Relaxed structures: Ca2NCl

In Ca2NCl, one N atom in 7 was replaced by O, Si or Ge. All runs used one cell of 28 atoms, in which the atoms and the lattice relaxed.

O substituting for N in Ca2NCl (R-3m), 1 in 7, relaxed in PBEsol:
{"group": "R-3", "cell": {"a": 9.532, "c": 19.411}, "sites": [["Ca", "6c", 0, 0, 0.2291], ["Ca", "18f", 0.0481, 0.2384, 0.8967], ["Ca", "18f", 0.0483, 0.242, 0.4367], ["Cl", "3a", 0, 0, 0], ["Cl", "18f", 0.0469, 0.2362, 0.666], ["N", "18f", 0.0505, 0.2418, 0.1666], ["O", "3b", 0, 0, 0.5]]}

Si substituting for N in Ca2NCl (R-3m), 1 in 7, spin-polarized, relaxed in PBEsol:
{"group": "R-3", "cell": {"a": 9.773, "c": 19.813}, "sites": [["Ca", "6c", 0, 0, 0.272], ["Ca", "18f", 0.0417, 0.8061, 0.3952], ["Ca", "18f", 0.0542, 0.7864, 0.9333], ["Cl", "3b", 0, 0, 0.5], ["Cl", "18f", 0.0571, 0.8166, 0.1668], ["N", "18f", 0.0403, 0.8099, 0.667], ["Si", "3a", 0, 0, 0]]}

Ge substituting for N in Ca2NCl (R-3m), 1 in 7, spin-polarized, relaxed in PBEsol:
{"group": "R-3", "cell": {"a": 9.777, "c": 19.821}, "sites": [["Ca", "6c", 0, 0, 0.2279], ["Ca", "18f", 0.0417, 0.2356, 0.8952], ["Ca", "18f", 0.0543, 0.2683, 0.4333], ["Cl", "3a", 0, 0, 0], ["Cl", "18f", 0.0572, 0.2405, 0.6669], ["Ge", "3b", 0, 0, 0.5], ["N", "18f", 0.0402, 0.2302, 0.1669]]}
